Relaxed structures: Zr4SnC2As

In Zr4SnC2As, one As atom in 4 was replaced by Si or P. All runs used one cell of 32 atoms, in which the atoms and the lattice relaxed.

Zr4SnC2As (P-6m2), relaxed in PBEsol (Quantum ESPRESSO):
{"group": "P-6m2", "cell": {"a": 3.386, "c": 13.557}, "sites": [["As", "1f", "2/3", "1/3", 0.5], ["C", "2h", "1/3", "2/3", 0.266], ["Sn", "1a", 0, 0, 0], ["Zr", "2g", 0, 0, 0.3588], ["Zr", "2i", "2/3", "1/3", 0.176]]}

Si substituting for As in Zr4SnC2As (P-6m2), 1 in 4, relaxed in r2SCAN (VASP):
{"group": "P-6m2", "cell": {"a": 6.829, "c": 13.694}, "sites": [["As", "3k", 0.0004, 0.5002, 0.5], ["C", "2i", "2/3", "1/3", 0.2656], ["C", "6n", 0.1666, 0.3332, 0.2657], ["Si", "1b", 0, 0, 0.5], ["Sn", "1c", "1/3", "2/3", 0], ["Sn", "3j", 0.3331, 0.1666, 0], ["Zr", "2g", 0, 0, 0.1755], ["Zr", "2h", "1/3", "2/3", 0.3597], ["Zr", "6n", 0.0009, 0.5004, 0.1757], ["Zr", "6n", 0.3343, 0.1672, 0.3581]]}

Si substituting for As in Zr4SnC2As (P-6m2), 1 in 4, relaxed in PBEsol (Quantum ESPRESSO):
{"group": "P-6m2", "cell": {"a": 6.731, "c": 13.687}, "sites": [["As", "3k", 0.5002, 0.0005, 0.5], ["C", "2i", "2/3", "1/3", 0.2644], ["C", "6n", 0.1667, 0.3334, 0.2647], ["Si", "1b", 0, 0, 0.5], ["Sn", "1c", "1/3", "2/3", 0], ["Sn", "3j", 0.3329, 0.1664, 0], ["Zr", "2g", 0, 0, 0.1749], ["Zr", "2h", "1/3", "2/3", 0.358], ["Zr", "6n", 0.0007, 0.5004, 0.175], ["Zr", "6n", 0.3344, 0.1672, 0.3566]]}

P substituting for As in Zr4SnC2As (P-6m2), 1 in 4, relaxed in r2SCAN (VASP):
{"group": "P-6m2", "cell": {"a": 6.861, "c": 13.531}, "sites": [["As", "3k", 0.0009, 0.5004, 0.5], ["C", "2i", "2/3", "1/3", 0.2684], ["C", "6n", 0.1666, 0.3332, 0.2676], ["P", "1b", 0, 0, 0.5], ["Sn", "1c", "1/3", "2/3", 0], ["Sn", "3j", 0.3337, 0.1668, 0], ["Zr", "2g", 0, 0, 0.1769], ["Zr", "2h", "1/3", "2/3", 0.3605], ["Zr", "6n", 0.33, 0.165, 0.3625], ["Zr", "6n", 0.5004, 0.0009, 0.1773]]}

P substituting for As in Zr4SnC2As (P-6m2), 1 in 4, relaxed in PBEsol (Quantum ESPRESSO):
{"group": "P-6m2", "cell": {"a": 6.767, "c": 13.506}, "sites": [["As", "3k", 0.0011, 0.5006, 0.5], ["C", "2i", "2/3", "1/3", 0.2678], ["C", "6n", 0.1665, 0.3331, 0.2668], ["P", "1b", 0, 0, 0.5], ["Sn", "1c", "1/3", "2/3", 0], ["Sn", "3j", 0.3337, 0.1668, 0], ["Zr", "2g", 0, 0, 0.1763], ["Zr", "2h", "1/3", "2/3", 0.3589], ["Zr", "6n", 0.3299, 0.1649, 0.3611], ["Zr", "6n", 0.5005, 0.0009, 0.1768]]}
